Trigonal GaBiAl2O6 from first principles

GaBiAl2O6 was modelled from BiAlO3 (R3c) by making a 1 + 1 superlattice of Bi and Ga (0001) planes.

VASP relaxed the cell in HSE06, with PBE PAW potentials (O, Al, Ga_d, Bi_d), a 520 eV cutoff, Gaussian smearing of 0.02 eV, 25% exact exchange screened at 0.2 1/Å, and energies, forces and stresses corrected to twice the k-points along each axis by r2SCAN's change. That geometry also served for RPA@r2SCAN (VASP). A copy was also relaxed with r2SCAN (VASP).

Computing times, on virtual CPUs of a shared Intel Xeon server
Method | k-points | One run
HSE06 (VASP) | 3×3×3 | 5.2 min on 4 CPUs
r2SCAN (VASP) | 7×7×7 | 4.9 min on 1 CPU
r2SCAN+rVV10 (VASP) | 7×7×7 | 5.4 min on 1 CPU
mTASK (VASP) | 7×7×7 | 20 min on 1 CPU
B3PW91 (VASP) | 4×4×4 | 3.9 min on 16 CPUs
RPA@r2SCAN (VASP) | n/a | 37 min on 16 CPUs
One run is the wall time to compute the 10-atom cell from scratch, at fixed geometry with those k-points, plus any analysis of its bands, orbitals and charges, which differs between methods. Semilocal runs correct the energies, forces and stresses of HSE06 (VASP) for a coarse k-mesh, and a single run's time leaves them out. The RPA's time for a cell covers about twenty starts of its program, on the primitive cell and several k-meshes, which count as one run.

Spin-orbit coupling is left out of the properties listed below, though the crystal holds Bi. The RPA's numerical error is about 5 meV per atom in a crystal with a clear gap and 15 in one without, or at times three times that, so it doesn't resolve smaller differences. The HSE06 k-mesh is coarse, which can put its gap about 0.05 eV off.

The crystal is trigonal (R3). Its primitive cell in extended XYZ format, in Å:
10
Lattice="5.1274 0 0 -2.5637 4.4404 0 -2.5637 -1.4801 4.4535" pbc="T T T"
O -1.891 2.935 3.93
O 0.968 1.336 3.93
O -1.64 0.17 3.93
O 1.51 3.45 1.638
O -0.331 1.408 1.638
O 1.385 -0.417 1.638
Al 0 0 2.968
Al 0 2.96 0.683
Ga 0 0 0.193
Bi 2.564 1.48 2.068

Property | Method and value
Band gap (eV) | HSE06 gives 3.83, r2SCAN gives 3.07
Formation energy (eV/atom) | HSE06 gives −2.244, r2SCAN gives −2.413, RPA@r2SCAN gives −2.433
Volume per atom (Å³) | HSE06 gives 10.14, r2SCAN gives 10.18
Harmonic-mean electron mass (m_e) | r2SCAN gives 0.602

In HSE06 the gap is indirect.

At 0 K, the machine-learned potential MACE-MPA-0 finds no imaginary vibration in a supercell of 80 atoms.